Trigonal La2Zn2InGa from first principles

La2Zn2InGa was built from LaZnIn (P63mc) by making a 1 + 1 superlattice of In and Ga (0001) planes.

We optimised the atoms and lattice with plane-wave r2SCAN in VASP, keeping the symmetry. We then ran MS-B86bl (VASP) on the result. For comparison we relaxed it with PBEsol (VASP) and the machine-learned potential PET-MAD-S 1.6.

Computing times, on virtual CPUs of a shared AMD EPYC server
Method | k-points | One run
r2SCAN (VASP) | 10×10×5 | 3.4 min on 8 CPUs
PBEsol (VASP) | 10×10×5 | 2.3 min on 2 CPUs
MS-B86bl (VASP) | 10×10×5 | 30 min on 4 CPUs
PET-MAD-S 1.6 | n/a | under 1 s on 1 CPU
One run is the wall time to compute the 6-atom cell from scratch, at fixed geometry with those k-points, plus any analysis of its bands, orbitals and charges, which differs between methods.

MS-B86bl is a meta-GGA “made simple”, meant for molecules on metals. The density of states is a broadened average over interpolated bands, and can be 20% or more from the value at the Fermi level itself.

The crystal is trigonal (P3m1). Its primitive cell in extended XYZ format, in Å:
6
Lattice="4.6648 0 0 -2.3324 4.0398 0 0 0 7.7835" pbc="T T T"
Zn 0 2.693 1.547
Zn 2.332 1.347 5.538
Ga 0 2.693 6.075
In 2.332 1.347 2.12
La 0 0 7.7
La 0 0 3.922

At 0 K, PET-MAD-S 1.6 finds no imaginary vibration in a supercell of 48 atoms.

Property | Method and value
Formation energy (eV/atom) | r2SCAN gives −0.608, PBEsol gives −0.514, PET-MAD-S 1.6 gives −0.610
Volume per atom (Å³) | r2SCAN gives 24.45, PBEsol gives 23.48, PET-MAD-S 1.6 gives 24.42
Bulk modulus (GPa) | PET-MAD-S 1.6 gives 58
Density of states within 0.4 eV of E_F (states/eV per atom) | r2SCAN gives 0.27, PBEsol gives 0.39, MS-B86bl gives 0.34

It has no band gap in r2SCAN.